Relaxed structures: In7As2Sb5

In In7As2Sb5, every In atom was replaced by Al or Ga. Each began in the structure of In7As2Sb5, and the atoms and the lattice relaxed within its symmetry.

In7As2Sb5 (R3m), relaxed in LDA (CP2K):
{"group": "R3m", "cell": {"a": 4.49, "c": 76.918}, "sites": [["As", "3a", 0, 0, 0.5359], ["As", "3a", 0, 0, 0.678], ["In", "3a", 0, 0, 0.0015], ["In", "3a", 0, 0, 0.1436], ["In", "3a", 0, 0, 0.2856], ["In", "3a", 0, 0, 0.4278], ["In", "3a", 0, 0, 0.57], ["In", "3a", 0, 0, 0.712], ["In", "3a", 0, 0, 0.8595], ["Sb", "3a", 0, 0, 0.1073], ["Sb", "3a", 0, 0, 0.2494], ["Sb", "3a", 0, 0, 0.3915], ["Sb", "3a", 0, 0, 0.823], ["Sb", "3a", 0, 0, 0.9651]]}

Al7As2Sb5 (R3m), relaxed in LDA (CP2K):
{"group": "R3m", "cell": {"a": 4.222, "c": 72.4}, "sites": [["Al", "3a", 0, 0, 0.0016], ["Al", "3a", 0, 0, 0.1436], ["Al", "3a", 0, 0, 0.2857], ["Al", "3a", 0, 0, 0.4278], ["Al", "3a", 0, 0, 0.5698], ["Al", "3a", 0, 0, 0.7119], ["Al", "3a", 0, 0, 0.8595], ["As", "3a", 0, 0, 0.536], ["As", "3a", 0, 0, 0.6781], ["Sb", "3a", 0, 0, 0.1072], ["Sb", "3a", 0, 0, 0.2493], ["Sb", "3a", 0, 0, 0.3914], ["Sb", "3a", 0, 0, 0.8231], ["Sb", "3a", 0, 0, 0.9651]]}

Ga7As2Sb5 (R3m), relaxed in LDA (CP2K):
{"group": "R3m", "cell": {"a": 4.204, "c": 71.932}, "sites": [["As", "3a", 0, 0, 0.5361], ["As", "3a", 0, 0, 0.6781], ["Ga", "3a", 0, 0, 0.0015], ["Ga", "3a", 0, 0, 0.1436], ["Ga", "3a", 0, 0, 0.2857], ["Ga", "3a", 0, 0, 0.4278], ["Ga", "3a", 0, 0, 0.57], ["Ga", "3a", 0, 0, 0.712], ["Ga", "3a", 0, 0, 0.8595], ["Sb", "3a", 0, 0, 0.1072], ["Sb", "3a", 0, 0, 0.2493], ["Sb", "3a", 0, 0, 0.3914], ["Sb", "3a", 0, 0, 0.8229], ["Sb", "3a", 0, 0, 0.965]]}

Ga7As2Sb5 (R3m), held on the lattice of In7As2Sb5, relaxed in PBE (VASP):
{"group": "R3m", "cell": {"a": 4.606, "c": 78.93}, "sites": [["As", "3a", 0, 0, 0.3213], ["As", "3a", 0, 0, 0.4634], ["Ga", "3a", 0, 0, 0.1405], ["Ga", "3a", 0, 0, 0.2879], ["Ga", "3a", 0, 0, 0.43], ["Ga", "3a", 0, 0, 0.5722], ["Ga", "3a", 0, 0, 0.7144], ["Ga", "3a", 0, 0, 0.8565], ["Ga", "3a", 0, 0, 0.9984], ["Sb", "3a", 0, 0, 0.0353], ["Sb", "3a", 0, 0, 0.1774], ["Sb", "3a", 0, 0, 0.6086], ["Sb", "3a", 0, 0, 0.7508], ["Sb", "3a", 0, 0, 0.8931]]}

Ga7As2Sb5 (R3m), held on the lattice of In7As2Sb5, relaxed in LDA (CP2K):
{"group": "R3m", "cell": {"a": 4.49, "c": 76.919}, "sites": [["As", "3a", 0, 0, 0.3214], ["As", "3a", 0, 0, 0.4635], ["Ga", "3a", 0, 0, 0.1406], ["Ga", "3a", 0, 0, 0.2879], ["Ga", "3a", 0, 0, 0.4299], ["Ga", "3a", 0, 0, 0.5722], ["Ga", "3a", 0, 0, 0.7144], ["Ga", "3a", 0, 0, 0.8564], ["Ga", "3a", 0, 0, 0.9986], ["Sb", "3a", 0, 0, 0.0353], ["Sb", "3a", 0, 0, 0.1774], ["Sb", "3a", 0, 0, 0.6086], ["Sb", "3a", 0, 0, 0.7508], ["Sb", "3a", 0, 0, 0.893]]}
